Relaxed structures: Ir4Rh4Ni

Films of Ir4Rh4Ni were cut with (100) or (110) faces. Each has the bulk's composition, and bare surfaces. Indices refer to the conventional cell of the ordered crystal (I4/mmm). The in-plane lattice was held at the bulk's, and all atoms relaxed.

Ir4Rh4Ni (I4/mmm), relaxed in PBEsol:
{"group": "I4/mmm", "cell": {"a": 8.009, "c": 3.768}, "sites": [["Ir", "8h", 0.1661, 0.1661, 0.5], ["Ni", "2a", 0, 0, 0], ["Rh", "8i", 0, 0.3304, 0]]}

Ir4Rh4Ni (I4/mmm), relaxed in r2SCAN+rVV10:
{"group": "I4/mmm", "cell": {"a": 8.02, "c": 3.772}, "sites": [["Ir", "8h", 0.1659, 0.1659, 0.5], ["Ni", "2a", 0, 0, 0], ["Rh", "8i", 0, 0.3302, 0]]}

The (100) surface of Ir4Rh4Ni (I4/mmm), 8.0 Å film, relaxed in r2SCAN:
18
Lattice="8.0445 0 0 0 3.7844 0 0 0 19.7208" pbc="T T F"
Rh 0 0 6.568
Ir 2.768 0 6.686
Ir 5.276 0 6.686
Rh 1.363 1.892 7.795
Rh 6.681 1.892 7.795
Ni 4.022 1.892 7.926
Rh 0 0 9.157
Ir 2.678 0 9.197
Ir 5.367 0 9.197
Ir 1.344 1.892 10.524
Ir 6.7 1.892 10.524
Rh 4.022 1.892 10.564
Ni 0 0 11.794
Rh 2.659 0 11.925
Rh 5.386 0 11.925
Ir 1.254 1.892 13.035
Ir 6.791 1.892 13.035
Rh 4.022 1.892 13.153

The (100) surface of Ir4Rh4Ni (I4/mmm), 8.0 Å film, relaxed in PBEsol:
18
Lattice="8.009 0 0 0 3.7682 0 0 0 19.7208" pbc="T T F"
Rh 0 0 6.582
Ir 2.753 0 6.692
Ir 5.256 0 6.692
Rh 1.355 1.884 7.807
Rh 6.654 1.884 7.807
Ni 4.004 1.884 7.929
Rh 0 0 9.166
Ir 2.668 0 9.206
Ir 5.341 0 9.206
Ir 1.337 1.884 10.515
Ir 6.672 1.884 10.515
Rh 4.004 1.884 10.555
Ni 0 0 11.792
Rh 2.65 0 11.914
Rh 5.359 0 11.914
Ir 1.252 1.884 13.029
Ir 6.757 1.884 13.029
Rh 4.004 1.884 13.139

The (100) surface of Ir4Rh4Ni (I4/mmm), 8.0 Å film, relaxed in r2SCAN+rVV10:
18
Lattice="8.0201 0 0 0 3.7721 0 0 0 19.7208" pbc="T T F"
Rh 0 0 6.573
Ir 2.758 0 6.688
Ir 5.262 0 6.688
Rh 1.359 1.886 7.803
Rh 6.661 1.886 7.803
Ni 4.01 1.886 7.932
Rh 0 0 9.159
Ir 2.67 0 9.198
Ir 5.35 0 9.198
Ir 1.34 1.886 10.523
Ir 6.68 1.886 10.523
Rh 4.01 1.886 10.562
Ni 0 0 11.789
Rh 2.651 0 11.918
Rh 5.369 0 11.918
Ir 1.252 1.886 13.033
Ir 6.768 1.886 13.033
Rh 4.01 1.886 13.148

The (110) surface of Ir4Rh4Ni (I4/mmm), 11.3 Å film, relaxed in r2SCAN:
18
Lattice="5.9948 0.0002 0 -1.1946 3.5909 0 0 0 22.426" pbc="T T F"
Rh 3.678 1.224 6.533
Rh 1.122 2.367 6.533
Ir 0 0 6.659
Ir 1.81 0.602 8.344
Ir 2.99 2.989 8.344
Ni -0.597 1.795 8.416
Rh 3.605 1.199 10.237
Rh 1.195 2.392 10.237
Ir 0 0 10.255
Rh 1.792 0.596 12.189
Ir -0.597 1.795 12.171
Rh 3.008 2.995 12.189
Ni 0 0 14.01
Ir 3.587 1.193 14.082
Ir 1.213 2.398 14.082
Ir -0.597 1.795 15.767
Rh 1.719 0.572 15.893
Rh 3.081 3.019 15.893

The (110) surface of Ir4Rh4Ni (I4/mmm), 11.3 Å film, relaxed in PBEsol:
18
Lattice="5.9684 0 0 -1.1895 3.5755 0 0 0 22.426" pbc="T T F"
Rh 3.653 1.215 6.554
Rh 1.126 2.36 6.554
Ir 0 0 6.665
Ir 1.801 0.599 8.358
Ni -0.595 1.788 8.418
Ir 2.977 2.976 8.358
Rh 3.589 1.194 10.245
Rh 1.19 2.382 10.245
Ir 0 0 10.262
Rh 1.785 0.594 12.181
Ir -0.595 1.788 12.164
Rh 2.994 2.982 12.181
Ni 0 0 14.008
Ir 3.572 1.188 14.068
Ir 1.207 2.387 14.068
Ir -0.595 1.788 15.761
Rh 1.721 0.572 15.872
Rh 3.058 3.003 15.872

The (110) surface of Ir4Rh4Ni (I4/mmm), 11.3 Å film, relaxed in r2SCAN+rVV10:
18
Lattice="5.9764 0.0006 0 -1.1908 3.5792 0 0 0 22.426" pbc="T T F"
Rh 3.664 1.219 6.541
Rh 1.122 2.361 6.541
Ir 0 0 6.665
Ir 1.803 0.6 8.352
Ni -0.595 1.79 8.421
Ir 2.982 2.98 8.352
Rh 3.594 1.196 10.241
Rh 1.192 2.384 10.241
Ir 0 0 10.257
Rh 1.787 0.595 12.185
Ir -0.595 1.79 12.169
Rh 2.998 2.985 12.185
Ni 0 0 14.005
Ir 3.578 1.19 14.074
Ir 1.208 2.39 14.074
Ir -0.595 1.79 15.761
Rh 1.717 0.571 15.885
Rh 3.069 3.009 15.885
